Relaxed structures: SrRu2O6

Films of SrRu2O6 with (10-11) faces were cut to different thicknesses. Each has the bulk's composition, and bare surfaces. Indices refer to the conventional cell of the ordered crystal (P63/mcm). The in-plane lattice was held at the bulk's, and all atoms relaxed.

The (10-11) surface of SrRu2O6 (P63/mcm), 4.1 Å film, relaxed in PBEsol:
18
Lattice="5.2244 0 0 -2.6122 11.2344 0 0 0 16.9803" pbc="T T F"
O 3.733 3.294 6.637
O 3.569 0.348 6.708
O 0.934 7.993 7.19
Ru 4.308 1.796 7.316
O 3.553 6.832 7.49
O 0.927 1.716 7.77
Ru 0.116 6.965 8.414
Sr 2.8 4.507 8.514
O 0.11 5.178 8.519
O 2.502 9.701 8.461
Sr -0.188 10.371 8.467
Ru 2.496 7.913 8.567
O 4.297 1.928 9.21
O -0.94 8.046 9.491
Ru 0.916 1.848 9.664
O 1.678 6.885 9.791
O 1.492 0.35 10.343
O 1.655 3.296 10.272

The (10-11) surface of SrRu2O6 (P63/mcm), 4.1 Å film, relaxed in r2SCAN:
18
Lattice="5.2387 0 0 -2.6193 11.3091 0 0 0 16.9803" pbc="T T F"
O 3.823 3.316 6.611
O 3.632 0.358 6.681
O 0.941 8.011 7.183
Ru 4.385 1.804 7.268
O 3.553 6.856 7.5
O 0.979 1.713 7.816
Ru 0.109 7.009 8.409
O 2.505 9.755 8.43
Sr 2.82 4.498 8.518
Sr -0.201 10.479 8.462
O 0.114 5.222 8.55
Ru 2.51 7.968 8.571
O 4.26 1.955 9.164
O -0.934 8.122 9.481
Ru 0.854 1.864 9.712
O 1.678 6.967 9.797
O 1.606 3.31 10.3
O 1.415 0.352 10.369

The (10-11) surface of SrRu2O6 (P63/mcm), 8.3 Å film, relaxed in PBEsol:
36
Lattice="5.2244 0 0 -2.6122 11.2344 0 0 0 21.1217" pbc="T T F"
O 0.803 2.295 6.119
O 3.658 0.399 6.881
O -0.126 5.772 6.928
Ru -0.321 1.533 7.203
Sr 2.062 4.157 7.465
O -1.211 8.512 7.91
Ru 0.098 7.1 8.054
O 4.248 2.946 8.217
O 1.233 8.576 8.328
O 1.887 6.293 8.431
O 0.577 1.129 8.775
Ru 2.821 7.745 9.166
Sr -0.156 10.589 9.175
O 1.583 3.449 9.647
O -0.737 6.754 9.653
Ru -0.171 2.605 10.036
O 3.558 1.333 10.288
O -1.929 9.273 10.292
O -0.946 4.132 10.833
O 1.929 7.427 10.83
Ru 2.783 2.861 11.085
O 1.029 2.017 11.475
O 0.737 9.946 11.469
Sr 0.156 6.111 11.947
Ru 2.403 8.956 11.956
O 2.035 4.337 12.347
O -1.887 10.407 12.691
O -1.233 8.124 12.794
O 3.588 2.52 12.905
Ru -0.098 9.601 13.068
O 1.211 8.188 13.212
Sr 0.551 1.309 13.656
Ru 2.933 3.933 13.919
O -1.046 5.067 14.241
O 0.126 10.928 14.194
O 1.81 3.171 15.003
